Relaxed structures: Ca2PdZn7

One point defect at a time was put into Ca2PdZn7: Pd-on-Zn antisite (site 1 of 5); Zn vacancy (site 5 of 5); B interstitial. The perfect cell has 30 atoms. Its lattice was held, and the atoms relaxed.

Ca2PdZn7 (P-4m2), relaxed in r2SCAN:
{"group": "P-4m2", "cell": {"a": 4.133, "c": 10.796}, "sites": [["Ca", "2g", 0, 0.5, 0.7489], ["Pd", "1a", 0, 0, 0], ["Zn", "1b", 0.5, 0.5, 0], ["Zn", "1c", 0.5, 0.5, 0.5], ["Zn", "1d", 0, 0, 0.5], ["Zn", "2g", 0, 0.5, 0.1356], ["Zn", "2g", 0, 0.5, 0.3642]]}

Ca2PdZn7 (P-4m2), relaxed in PBEsol:
{"group": "P-4m2", "cell": {"a": 4.087, "c": 10.796}, "sites": [["Ca", "2g", 0, 0.5, 0.7495], ["Pd", "1a", 0, 0, 0], ["Zn", "1b", 0.5, 0.5, 0], ["Zn", "1c", 0.5, 0.5, 0.5], ["Zn", "1d", 0, 0, 0.5], ["Zn", "2g", 0, 0.5, 0.137], ["Zn", "2g", 0, 0.5, 0.3634]]}

A neutral Pd-on-Zn antisite (site 1 of 5) in Ca2PdZn7 (P-4m2), 30-atom cell, relaxed in r2SCAN:
{"group": "C222", "cell": {"a": 5.845, "b": 17.534, "c": 10.796}, "sites": [["Ca", "4k", 0.25, 0.25, 0.7436], ["Ca", "8l", 0.2492, 0.4175, 0.2454], ["Pd", "2a", 0, 0, 0], ["Pd", "2b", 0, 0.5, 0], ["Pd", "4g", 0, 0.3287, 0], ["Zn", "2c", 0, 0.5, 0.5], ["Zn", "2d", 0, 0, 0.5], ["Zn", "4g", 0, 0.171, 0], ["Zn", "4h", 0, 0.163, 0.5], ["Zn", "4h", 0, 0.3373, 0.5], ["Zn", "4k", 0.25, 0.25, 0.1424], ["Zn", "4k", 0.25, 0.25, 0.3706], ["Zn", "8l", 0.2488, 0.4147, 0.8688], ["Zn", "8l", 0.249, 0.0821, 0.6394]]}

A neutral Pd-on-Zn antisite (site 1 of 5) in Ca2PdZn7 (P-4m2), 30-atom cell, relaxed in PBEsol:
{"group": "C222", "cell": {"a": 5.78, "b": 17.339, "c": 10.796}, "sites": [["Ca", "4k", 0.25, 0.25, 0.7446], ["Ca", "8l", 0.2489, 0.4176, 0.2453], ["Pd", "2a", 0, 0, 0], ["Pd", "2b", 0, 0.5, 0], ["Pd", "4g", 0, 0.3291, 0], ["Zn", "2c", 0, 0.5, 0.5], ["Zn", "2d", 0, 0, 0.5], ["Zn", "4g", 0, 0.1702, 0], ["Zn", "4h", 0, 0.1637, 0.5], ["Zn", "4h", 0, 0.3367, 0.5], ["Zn", "4k", 0.25, 0.25, 0.143], ["Zn", "4k", 0.25, 0.25, 0.3688], ["Zn", "8l", 0.2486, 0.4149, 0.8666], ["Zn", "8l", 0.2487, 0.0822, 0.6396]]}

A neutral Zn vacancy (site 5 of 5) in Ca2PdZn7 (P-4m2), 30-atom cell, relaxed in r2SCAN:
29
Lattice="4.1328 4.1328 0 -4.1328 8.2656 0 0 0 10.7961" pbc="T T T"
Zn -2.066 6.199 0.01
Pd 0 8.266 0.006
Zn -2.011 4.13 1.411
Zn 2.066 4.133 1.41
Zn -2.121 8.268 1.411
Ca -0.006 6.213 2.635
Ca 0.006 10.318 2.635
Ca 0 2.066 2.746
Zn 2.066 4.133 3.935
Zn -2.052 8.25 3.913
Zn 2.052 8.281 3.913
Zn -0.024 4.243 5.397
Zn -2.066 6.199 5.445
Zn 1.953 6.224 5.415
Zn 0 8.266 5.444
Zn -1.953 10.307 5.415
Zn 0.024 12.288 5.397
Zn 0 2.066 6.69
Zn -0.037 6.222 6.992
Zn 0.037 10.31 6.992
Ca 2.066 4.133 8.089
Ca 2.074 8.234 8.178
Ca -2.074 8.297 8.178
Zn 0.036 6.066 9.485
Zn -0.036 10.465 9.485
Pd -0.045 0.366 10.677
Zn 1.936 2.041 10.715
Pd 0.045 3.767 10.677
Zn 2.197 6.225 10.715

A neutral Zn vacancy (site 5 of 5) in Ca2PdZn7 (P-4m2), 30-atom cell, relaxed in PBEsol:
29
Lattice="4.0869 4.0869 0 -4.0869 8.1737 0 0 0 10.796" pbc="T T T"
Zn -2.043 6.13 0.026
Zn -1.974 4.085 1.425
Zn 2.043 4.087 1.392
Zn -2.112 8.176 1.425
Ca -0.006 6.15 2.647
Ca 0.006 10.198 2.647
Ca 0 2.043 2.709
Zn 2.043 4.087 3.898
Zn -2.044 8.178 3.912
Zn 2.044 8.17 3.912
Zn -0.001 4.111 5.413
Zn -2.043 6.13 5.426
Zn 2.013 6.128 5.437
Zn 0 8.174 5.433
Zn -2.013 10.219 5.437
Zn 0.001 12.237 5.413
Zn 0 2.043 6.915
Zn -0.02 6.124 6.958
Zn 0.02 10.223 6.958
Ca 2.043 4.087 8.131
Ca -2.017 8.197 8.172
Ca 2.017 8.151 8.172
Zn -0.008 5.984 9.441
Zn 0.008 10.363 9.441
Pd -0.045 0.414 10.631
Pd 0.045 3.673 10.631
Zn 1.981 2.006 10.708
Zn 2.106 6.168 10.708
Pd 0 8.174 10.786

A neutral B interstitial in Ca2PdZn7 (P-4m2), 30-atom cell, relaxed in r2SCAN:
31
Lattice="4.1328 4.1328 0 -4.1328 8.2656 0 0 0 10.7961" pbc="T T T"
Zn -2.064 4.151 1.367
Zn -2.068 8.247 1.367
Zn 2.066 4.133 1.674
Ca -0.005 6.197 2.589
Ca 0.005 10.334 2.589
Ca 0 2.066 2.758
Zn -2.008 8.21 3.798
Zn 2.008 8.321 3.798
Zn 2.066 4.133 4.084
Zn -0.138 4.252 5.31
Zn -2.066 6.199 5.348
Zn 1.948 6.339 5.318
Zn -3.995 8.146 5.31
Zn 0 8.266 5.348
Zn -1.948 10.192 5.318
Zn 0 2.066 6.567
Zn -0.035 6.236 6.864
Zn 0.035 10.295 6.864
Ca 2.066 4.133 7.696
Ca -2.039 8.233 8.066
Ca 2.039 8.298 8.066
Zn 0 2.066 9.026
Zn 0.065 6.112 9.33
Zn -0.065 10.419 9.33
B 2.066 4.133 10.369
Pd -0.021 0.168 10.693
Zn 1.958 1.995 10.745
Pd 0.021 3.965 10.693
Zn -2.066 6.199 10.717
Zn 2.175 6.271 10.745
Pd 0 8.266 10.699

A neutral B interstitial in Ca2PdZn7 (P-4m2), 30-atom cell, relaxed in PBEsol:
31
Lattice="4.0869 4.0869 0 -4.0869 8.1737 0 0 0 10.796" pbc="T T T"
Zn -2.054 4.118 1.393
Zn -2.033 8.143 1.393
Zn 2.043 4.087 1.648
Ca 0.001 6.122 2.596
Ca -0.001 10.225 2.596
Ca 0 2.043 2.737
Zn -1.986 8.118 3.803
Zn 1.986 8.229 3.803
Zn 2.043 4.087 4.042
Zn -0.119 4.189 5.31
Zn 1.942 6.251 5.315
Zn -3.968 8.072 5.31
Zn -1.942 10.097 5.315
Zn -2.043 6.13 5.352
Zn 0 8.174 5.353
Zn 0 2.043 6.607
Zn -0.033 6.164 6.864
Zn 0.033 10.183 6.864
Ca 2.043 4.087 7.699
Ca -2.017 8.143 8.063
Ca 2.017 8.205 8.063
Zn 0 2.043 9.045
Zn 0.077 6.04 9.306
Zn -0.077 10.307 9.306
B 2.043 4.087 10.336
Pd -0.007 0.148 10.708
Pd 0.007 3.939 10.708
Zn -2.043 6.13 10.703
Pd 0 8.174 10.689
Zn 1.949 1.963 10.757
Zn 2.138 6.21 10.757
